Relaxed structures: NiTeO4

In NiTeO4, one O atom in 24 (next to 2 Ni and 1 Te) was replaced by N, F or S. All runs used one cell of 36 atoms, in which the atoms and the lattice relaxed.

NiTeO4 (P21/c), spin-polarized, relaxed in r2SCAN:
{"group": "P2_1/c", "cell": {"a": 5.526, "b": 4.649, "c": 5.575, "beta": 113.5}, "sites": [["Ni", "2a", 0, 0, 0], ["O", "4e", 0.1724, 0.185, 0.3589], ["O", "4e", 0.3496, 0.7175, 0.6692], ["Te", "2d", 0.5, 0, 0.5]]}

NiTeO4 (P21/c), spin-polarized, relaxed in PBEsol:
{"group": "P2_1/c", "cell": {"a": 5.506, "b": 4.637, "c": 5.61, "beta": 113.86}, "sites": [["Ni", "2a", 0, 0, 0], ["O", "4e", 0.1651, 0.1928, 0.3508], ["O", "4e", 0.3421, 0.7128, 0.6634], ["Te", "2d", 0.5, 0, 0.5]]}

NiTeO4 (P21/c), spin-polarized, relaxed in r2SCAN+rVV10:
{"group": "P2_1/c", "cell": {"a": 5.508, "b": 4.622, "c": 5.567, "beta": 113.45}, "sites": [["Ni", "2a", 0, 0, 0], ["O", "4e", 0.1727, 0.1882, 0.3578], ["O", "4e", 0.3477, 0.7206, 0.6706], ["Te", "2d", 0.5, 0, 0.5]]}

NiTeO4 (P21/c), spin-polarized, relaxed in HSE06:
{"group": "P2_1/c", "cell": {"a": 5.539, "b": 4.665, "c": 5.543, "beta": 113.34}, "sites": [["Ni", "2a", 0, 0, 0], ["O", "4e", 0.175, 0.1788, 0.3626], ["O", "4e", 0.3551, 0.716, 0.67], ["Te", "2d", 0.5, 0, 0.5]]}

NiTeO4 (P21/c), spin-polarized, relaxed in PBE0-1/3:
{"group": "P2_1/c", "cell": {"a": 5.521, "b": 4.642, "c": 5.512, "beta": 113.17}, "sites": [["Ni", "2a", 0, 0, 0], ["O", "4e", 0.1763, 0.6784, 0.864], ["O", "4e", 0.3567, 0.2169, 0.1712], ["Te", "2d", 0.5, 0, 0.5]]}

N substituting for O (next to 2 Ni and 1 Te) in NiTeO4 (P21/c), 1 in 24, spin-polarized, relaxed in r2SCAN:
36
Lattice="-5.5293 4.6561 0.0072 -2.2174 -4.6624 5.1214 3.3166 4.6556 5.1043" pbc="T T T"
Te -2.762 2.327 0.013
O -1.261 1.479 0.74
O -2.672 3.339 1.702
O -5.371 3.791 1.835
Te -3.867 -0.011 2.568
Ni -6.628 2.322 2.569
Ni -1.118 2.344 2.61
Te -3.878 4.658 2.557
O -2.37 0.849 3.292
O -2.383 5.529 3.271
O -5.071 1.311 3.428
O 0.458 1.309 3.406
O 1.748 3.665 4.248
O -3.78 -1.016 4.266
N -1.031 3.225 4.3
O -3.793 3.653 4.255
O -0.953 -1.479 4.397
Ni -2.217 -4.657 5.121
Ni -2.216 -0.017 5.123
Te -4.979 2.323 5.121
Te 0.562 2.32 5.12
Ni -2.182 4.621 5.092
O -3.471 1.474 5.836
O -3.471 6.116 5.832
O -6.178 0.999 5.979
O -0.665 1.005 5.983
O -0.645 5.661 5.982
O -4.882 3.335 6.814
O 0.661 3.33 6.829
O -2.048 3.783 6.949
O -2.054 -0.872 6.954
Te -0.554 -0.003 7.671
Ni -3.322 2.323 7.678
O 0.946 0.856 8.388
O -1.763 1.307 8.543
O -3.164 3.176 9.515

N substituting for O (next to 2 Ni and 1 Te) in NiTeO4 (P21/c), 1 in 24, spin-polarized, relaxed in PBEsol:
36
Lattice="-5.5087 4.6357 0.032 -2.242 -4.6537 5.1531 3.2827 4.6367 5.0959" pbc="T T T"
Te -2.75 2.315 0.026
O -1.245 1.435 0.789
O -2.654 3.304 1.75
O -5.386 3.735 1.822
Te -3.868 -0.017 2.597
Ni -6.619 2.3 2.61
Ni -1.136 2.362 2.644
Te -3.89 4.646 2.582
O -2.372 5.539 3.331
O -2.368 0.886 3.37
O -5.108 1.313 3.432
O 0.395 1.331 3.383
N -1.05 3.29 4.243
O -3.767 -0.996 4.332
O -3.774 3.655 4.312
O 1.764 3.674 4.28
O -0.992 -1.438 4.371
Te 0.528 2.313 5.14
Ni -2.165 4.546 5.086
Ni -7.747 -0.015 5.179
Ni -2.232 -0.024 5.154
Te -4.99 2.303 5.162
O -3.472 1.414 5.916
O -3.474 6.048 5.898
O -6.225 0.965 5.999
O -0.725 0.964 5.987
O -0.7 5.604 5.959
O -2.107 -0.919 6.932
O -4.869 3.284 6.89
O 0.659 3.298 6.888
O -2.085 3.711 6.911
Te -0.595 -0.017 7.703
Ni -3.349 2.299 7.713
O 0.921 0.881 8.452
O -1.831 1.317 8.545
O -3.221 3.191 9.508

N substituting for O (next to 2 Ni and 1 Te) in NiTeO4 (P21/c), 1 in 24, spin-polarized, relaxed in r2SCAN+rVV10:
36
Lattice="-5.5124 4.6264 0.0076 -2.2115 -4.6332 5.1165 3.3065 4.6262 5.0986" pbc="T T T"
Te -2.753 2.312 0.013
O -1.262 1.453 0.746
O -2.648 3.334 1.692
O -5.349 3.749 1.826
Te -3.856 -0.011 2.565
Ni -6.607 2.306 2.566
Ni -1.115 2.331 2.609
Te -3.867 4.629 2.554
O -2.369 0.859 3.295
O -2.383 5.513 3.274
O -5.071 1.286 3.433
O 0.44 1.285 3.411
O -3.767 3.615 4.243
O 1.758 3.626 4.235
O -3.755 -1.026 4.253
N -1.022 3.222 4.291
O -0.945 -1.453 4.386
Ni -2.211 -4.628 5.116
Ni -2.21 -0.017 5.117
Te -4.965 2.307 5.116
Te 0.559 2.305 5.115
Ni -2.179 4.595 5.088
O -3.466 1.447 5.836
O -3.466 6.06 5.832
O -6.175 1.008 5.981
O -0.677 1.013 5.986
O -0.659 5.642 5.984
O -4.853 3.328 6.799
O 0.673 3.324 6.814
O -2.042 -0.885 6.939
O -2.037 3.743 6.934
Te -0.553 -0.004 7.664
Ni -3.312 2.307 7.67
O 0.937 0.867 8.386
O -1.774 1.282 8.543
O -3.149 3.172 9.498

N substituting for O (next to 2 Ni and 1 Te) in NiTeO4 (P21/c), 1 in 24, spin-polarized, relaxed in HSE06:
36
Lattice="-5.5443 4.6769 -0.0104 -2.2039 -4.6793 5.0892 3.3427 4.6774 5.0967" pbc="T T T"
Te -2.771 2.337 0.001
O -1.268 1.51 0.702
O -2.7 3.343 1.679
O -5.372 3.842 1.831
Te -3.869 -0.01 2.543
Ni -6.636 2.34 2.538
Te -3.873 4.676 2.534
Ni -1.111 2.333 2.571
O -2.371 0.819 3.249
O -2.378 5.521 3.23
O -5.042 1.33 3.401
O 0.508 1.322 3.403
O -3.805 -1.009 4.23
O -3.812 3.676 4.221
O 1.731 3.69 4.233
N -1.01 3.207 4.316
O -0.934 -1.513 4.396
Ni -2.202 -4.675 5.089
Ni -2.206 -0.015 5.092
Te -4.973 2.336 5.082
Te 0.586 2.331 5.1
Ni -2.19 4.669 5.078
O -3.463 1.516 5.779
O -3.463 6.18 5.784
O -6.142 0.999 5.936
O -0.615 1.01 5.953
O -0.597 5.68 5.962
O -4.902 3.347 6.764
O 0.655 3.337 6.796
O -2.03 -0.834 6.942
O -2.027 3.837 6.941
Te -0.528 0.003 7.634
Ni -3.304 2.337 7.635
O 0.973 0.831 8.334
O -1.706 1.328 8.501
O -3.136 3.162 9.484

N substituting for O (next to 2 Ni and 1 Te) in NiTeO4 (P21/c), 1 in 24, spin-polarized, relaxed in PBE0-1/3:
36
Lattice="-5.5259 4.6584 -0.0216 -2.1849 -4.6593 5.0622 3.3422 4.659 5.0833" pbc="T T T"
Te -2.763 2.327 -0.006
O -1.266 1.505 0.684
O -2.694 3.331 1.659
O -5.346 3.831 1.821
Te -3.851 -0.009 2.524
Ni -6.608 2.333 2.515
Ni -1.101 2.316 2.548
Te -3.852 4.657 2.516
O -2.358 0.811 3.221
O -2.365 5.496 3.204
O -5.009 1.324 3.381
O 0.525 1.314 3.396
O -3.791 -1.007 4.199
O -3.797 3.66 4.191
O 1.726 3.672 4.214
N -0.991 3.192 4.312
O -0.918 -1.51 4.385
Ni -7.708 0.003 5.04
Te -4.945 2.328 5.05
Ni -2.189 -0.015 5.066
Te 0.595 2.322 5.079
Ni -2.18 4.663 5.059
O -3.441 1.516 5.739
O -3.442 6.163 5.748
O -6.099 0.998 5.903
O -0.592 1.01 5.93
O -0.575 5.662 5.943
O -4.878 3.337 6.72
O 0.659 3.326 6.764
O -2.005 -0.824 6.917
O -2.005 3.829 6.919
Te -0.51 0.005 7.6
Ni -3.277 2.329 7.595
O 0.985 0.825 8.293
O -1.674 1.323 8.466
O -3.103 3.146 9.446

F substituting for O (next to 2 Ni and 1 Te) in NiTeO4 (P21/c), 1 in 24, spin-polarized, relaxed in r2SCAN:
36
Lattice="-5.5655 4.684 -0.0008 -2.2141 -4.6776 5.1417 3.3263 4.6603 5.1214" pbc="T T T"
O -1.268 1.481 0.689
O -2.703 3.332 1.698
O -5.402 3.807 1.819
Ni -1.132 2.294 2.508
Te -3.912 4.679 2.547
Te -3.868 -0.003 2.579
Ni -6.647 2.355 2.612
O -2.385 0.883 3.316
O -2.427 5.56 3.285
O -5.078 1.34 3.43
O 0.441 1.319 3.381
O -3.814 -0.988 4.296
F -1.178 3.279 4.277
O -3.841 3.707 4.278
O 1.787 3.693 4.261
O -0.951 -1.499 4.44
Te -4.995 2.338 5.138
Ni -2.284 4.729 5.142
Ni -2.23 -0.021 5.161
Te 0.644 2.279 5.176
O -3.482 1.491 5.853
O -3.425 6.138 5.915
O -6.187 0.991 5.979
O -0.668 0.956 6.008
O -0.625 5.632 5.968
O -4.91 3.337 6.837
O 0.686 3.343 6.934
O -2.074 -0.884 7.012
O -2.032 3.791 6.951
Te -0.553 -0.018 7.702
Ni -3.331 2.334 7.692
O 0.962 0.848 8.404
O -1.762 1.317 8.558
O -3.184 3.171 9.535
Ni -4.436 4.676 10.232
Te -1.675 2.32 10.252

F substituting for O (next to 2 Ni and 1 Te) in NiTeO4 (P21/c), 1 in 24, spin-polarized, relaxed in PBEsol:
36
Lattice="-5.5346 4.6943 0.0295 -2.2267 -4.6843 5.1605 3.2798 4.6705 5.1151" pbc="T T T"
O -1.222 1.463 0.732
O -2.695 3.285 1.764
O -5.421 3.793 1.784
Ni -1.141 2.291 2.515
Te -3.851 -0.013 2.605
Te -3.915 4.7 2.566
Ni -6.615 2.369 2.656
O 0.426 1.367 3.306
O -2.403 5.603 3.339
O -2.343 0.899 3.377
O -5.057 1.409 3.409
F -1.251 3.331 4.253
O 1.802 3.774 4.326
O -1.008 -1.483 4.417
O -3.809 -0.929 4.385
O -3.855 3.787 4.355
Te 0.506 7.011 5.124
Ni -2.241 -0.022 5.192
Te -4.987 2.348 5.167
Te 0.599 2.292 5.185
Ni -2.313 4.756 5.169
O -6.189 0.932 5.945
O -3.458 1.473 5.923
O -0.654 5.584 5.935
O -0.709 0.895 5.988
O -3.418 6.132 5.991
O -4.909 3.288 6.922
O -2.105 3.793 6.947
O -2.143 -0.904 7.004
O 0.634 3.278 7.02
Te -0.585 -0.022 7.723
Ni -3.35 2.335 7.722
O 0.976 0.862 8.462
O -1.794 1.373 8.537
O -3.248 3.196 9.52
Ni -4.455 4.695 10.256

F substituting for O (next to 2 Ni and 1 Te) in NiTeO4 (P21/c), 1 in 24, spin-polarized, relaxed in r2SCAN+rVV10:
36
Lattice="-5.5473 4.6574 -0.0012 -2.2065 -4.6511 5.1361 3.316 4.634 5.1164" pbc="T T T"
O -1.266 1.458 0.692
O -2.681 3.324 1.692
O -5.38 3.771 1.813
Ni -1.126 2.278 2.504
Te -3.898 4.652 2.545
Te -3.856 -0.003 2.576
Ni -6.626 2.342 2.608
O -2.381 0.893 3.318
O -2.421 5.542 3.286
O -5.074 1.32 3.432
O 0.428 1.301 3.385
O 1.793 3.661 4.25
O -3.79 -0.994 4.285
F -1.167 3.273 4.264
O -3.815 3.674 4.268
O -0.945 -1.476 4.431
Te -4.979 2.325 5.133
Ni -2.275 4.702 5.137
Ni -2.222 -0.021 5.156
Te 0.641 2.268 5.17
O -3.474 1.469 5.851
O -3.417 6.092 5.914
O -6.178 0.997 5.978
O -0.679 0.963 6.006
O -0.633 5.61 5.967
O -4.881 3.33 6.824
O 0.698 3.338 6.921
O -2.022 3.755 6.938
O -2.064 -0.893 6.999
Te -0.551 -0.018 7.693
Ni -3.32 2.32 7.683
O 0.956 0.859 8.4
O -1.769 1.297 8.555
O -3.171 3.166 9.52
Te -1.669 2.307 10.242
Ni -4.421 4.649 10.222

F substituting for O (next to 2 Ni and 1 Te) in NiTeO4 (P21/c), 1 in 24, spin-polarized, relaxed in HSE06:
36
Lattice="-5.5829 4.6973 -0.0173 -2.2054 -4.6906 5.1111 3.3514 4.673 5.1072" pbc="T T T"
O -1.281 1.51 0.665
O -2.728 3.343 1.672
O -5.399 3.845 1.812
Ni -1.128 2.303 2.492
Te -3.915 4.691 2.524
Te -3.873 -0.001 2.556
Ni -6.66 2.359 2.581
O -2.435 5.548 3.243
O -2.394 0.861 3.278
O -5.06 1.343 3.41
O 0.478 1.322 3.378
O -3.863 3.714 4.236
O 1.781 3.697 4.233
O -3.836 -0.99 4.255
F -1.172 3.267 4.27
O -0.93 -1.529 4.434
Ni -2.222 -0.022 5.13
Te -4.996 2.345 5.099
Ni -2.278 4.745 5.113
Te 0.657 2.288 5.152
O -3.486 1.523 5.798
O -6.163 0.994 5.943
O -3.429 6.183 5.853
O -0.625 0.955 5.99
O -0.589 5.655 5.952
O -4.929 3.344 6.783
O 0.683 3.354 6.892
O -2.009 3.831 6.931
O -2.047 -0.863 6.99
Ni -3.317 2.34 7.645
Te -0.531 -0.021 7.665
O 0.979 0.821 8.349
O -1.716 1.319 8.521
O -3.153 3.151 9.497
Te -1.649 2.325 10.199
Ni -4.417 4.688 10.171

S substituting for O (next to 2 Ni and 1 Te) in NiTeO4 (P21/c), 1 in 24, spin-polarized, relaxed in r2SCAN:
36
Lattice="-5.606 4.759 -0.0069 -2.1869 -4.7078 5.1337 3.3323 4.7071 5.1485" pbc="T T T"
O -1.279 1.497 0.633
O -2.718 3.384 1.676
O -5.443 3.909 1.842
Ni -1.074 2.304 2.432
Te -3.925 4.754 2.549
Ni -1.086 -2.325 2.621
Te -3.891 0.022 2.576
O -2.344 0.815 3.246
O -2.44 5.64 3.284
O -5.051 1.43 3.427
O 0.524 1.36 3.398
O -3.812 -0.965 4.288
O 1.792 3.704 4.291
O -3.919 3.839 4.313
S -1.329 3.194 4.396
O -0.95 -1.537 4.454
Ni -2.183 0.004 5.131
Te -5.016 2.395 5.145
Te 0.624 2.341 5.174
Ni -2.34 4.931 5.228
O -3.499 1.535 5.844
O -3.467 6.344 5.92
O -0.532 0.918 6.002
O -6.198 1.026 5.967
O -0.651 5.762 6.031
O 0.621 3.34 6.901
O -4.93 3.365 6.866
O -2.023 -0.852 6.967
O -2.127 3.962 7.059
Te -0.507 -0.018 7.713
Ni -3.331 2.371 7.696
O 1.015 0.826 8.42
O -1.715 1.363 8.543
O -3.186 3.196 9.551
Te -1.658 2.372 10.255
Ni -4.43 4.736 10.25

S substituting for O (next to 2 Ni and 1 Te) in NiTeO4 (P21/c), 1 in 24, spin-polarized, relaxed in PBEsol:
36
Lattice="-5.571 4.7562 0.0133 -2.196 -4.7101 5.158 3.2934 4.7049 5.1464" pbc="T T T"
O -1.235 1.48 0.683
O -2.687 3.342 1.728
O -5.454 3.879 1.826
Ni -1.082 2.338 2.46
Te -3.87 0.015 2.591
Ni -6.649 2.423 2.644
Te -3.92 4.764 2.562
O -2.303 0.834 3.295
O 0.486 1.425 3.339
O -2.399 5.675 3.346
O -5.04 1.469 3.409
O -3.786 -0.926 4.349
O 1.769 3.755 4.349
O -0.995 -1.51 4.424
S -1.414 3.158 4.403
O -3.915 3.903 4.387
Ni -2.19 -0.01 5.155
Te 0.624 2.324 5.193
Te -5.005 2.392 5.178
Ni -2.321 4.9 5.219
O -3.463 1.511 5.914
O -0.582 0.877 5.982
O -6.196 0.985 5.954
O -0.676 5.707 5.994
O -3.43 6.279 5.995
O -4.918 3.318 6.946
O -2.095 -0.88 6.962
O 0.618 3.288 6.957
O -2.162 3.913 7.026
Te -0.539 -0.018 7.737
Ni -3.345 2.368 7.736
O 1.007 0.852 8.478
O -1.766 1.397 8.54
O -3.23 3.231 9.549
Te -1.682 2.371 10.286
Ni -4.448 4.734 10.293

S substituting for O (next to 2 Ni and 1 Te) in NiTeO4 (P21/c), 1 in 24, spin-polarized, relaxed in r2SCAN+rVV10:
36
Lattice="-5.5815 4.7425 -0.0113 -2.1724 -4.6904 5.1235 3.321 4.6899 5.1431" pbc="T T T"
O -1.269 1.485 0.629
O -2.702 3.37 1.674
O -5.422 3.891 1.835
Ni -1.065 2.292 2.427
Te -3.905 4.736 2.541
Ni -1.08 -2.315 2.616
Te -3.872 0.022 2.569
O -2.324 0.814 3.236
O -2.423 5.626 3.279
O -5.026 1.429 3.415
O 0.522 1.355 3.391
O -3.789 -0.959 4.28
O 1.791 3.689 4.285
O -3.9 3.831 4.308
O -0.948 -1.528 4.448
S -1.325 3.184 4.387
Ni -2.169 0.006 5.121
Te -4.99 2.388 5.133
Te 0.625 2.332 5.164
Ni -2.327 4.914 5.219
O -3.475 1.523 5.831
O -3.443 6.323 5.91
O -0.526 0.913 5.99
O -6.167 1.023 5.951
O -0.647 5.742 6.021
O 0.623 3.328 6.891
O -4.899 3.353 6.852
O -2.012 -0.854 6.953
O -2.12 3.945 7.047
Te -0.498 -0.018 7.7
Ni -3.309 2.363 7.681
O 1.022 0.828 8.406
O -1.703 1.359 8.526
O -3.169 3.19 9.534
Te -1.642 2.363 10.237
Ni -4.403 4.72 10.23

S substituting for O (next to 2 Ni and 1 Te) in NiTeO4 (P21/c), 1 in 24, spin-polarized, relaxed in HSE06:
36
Lattice="-5.6194 4.7683 -0.0244 -2.1789 -4.7204 5.1027 3.3608 4.7214 5.1364" pbc="T T T"
O -1.287 1.528 0.606
O -2.745 3.391 1.651
O -5.436 3.944 1.835
Ni -1.065 2.305 2.406
Te -3.918 4.76 2.527
Ni -1.083 -2.328 2.604
Te -3.896 0.021 2.552
O -2.354 0.792 3.21
O -2.436 5.62 3.242
O -5.034 1.428 3.405
O 0.567 1.361 3.406
O -3.835 -0.969 4.248
O 1.777 3.722 4.27
O -3.916 3.823 4.262
O -0.924 -1.559 4.447
S -1.334 3.156 4.406
Ni -2.173 0.006 5.101
Te -5.012 2.399 5.104
Te 0.634 2.354 5.148
Ni -2.33 4.963 5.2
O -3.505 1.556 5.794
O -6.173 1.028 5.931
O -3.467 6.394 5.858
O -0.483 0.922 5.982
O -0.601 5.772 6.005
O -4.943 3.374 6.81
O 0.622 3.353 6.861
O -1.994 -0.824 6.952
O -2.097 4 7.038
Ni -3.315 2.378 7.649
Te -0.482 -0.014 7.675
O 1.036 0.804 8.37
O -1.664 1.369 8.506
O -3.155 3.177 9.513
Te -1.628 2.378 10.202
Ni -4.406 4.746 10.192

S substituting for O (next to 2 Ni and 1 Te) in NiTeO4 (P21/c), 1 in 24, spin-polarized, relaxed in PBE0-1/3:
36
Lattice="-5.6037 4.7481 -0.0357 -2.1603 -4.6979 5.0753 3.3603 4.6997 5.1216" pbc="T T T"
O -1.286 1.523 0.591
O -2.741 3.379 1.633
O -5.413 3.931 1.825
Ni -1.053 2.286 2.387
Te -3.88 0.023 2.533
Te -3.899 4.737 2.509
Ni -1.077 -2.315 2.591
O -2.343 0.785 3.182
O -2.426 5.592 3.216
O 0.582 1.349 3.402
O -5.005 1.419 3.386
O -3.822 -0.967 4.216
O -3.902 3.801 4.23
O 1.772 3.702 4.25
O -0.908 -1.555 4.434
S -1.314 3.143 4.389
Ni -2.156 0.01 5.073
Te 0.639 2.345 5.125
Te -4.987 2.39 5.072
Ni -2.317 4.95 5.177
O -3.488 1.551 5.754
O -3.452 6.377 5.82
O -6.136 1.029 5.9
O -0.459 0.921 5.958
O -0.581 5.75 5.984
O 0.622 3.343 6.827
O -4.921 3.364 6.765
O -1.966 -0.816 6.922
O -2.076 3.988 7.014
Te -0.463 -0.013 7.641
Ni -3.289 2.369 7.607
O 1.047 0.798 8.328
O -1.633 1.362 8.469
O -3.123 3.16 9.474
Ni -4.372 4.725 10.139
Te -1.603 2.369 10.153
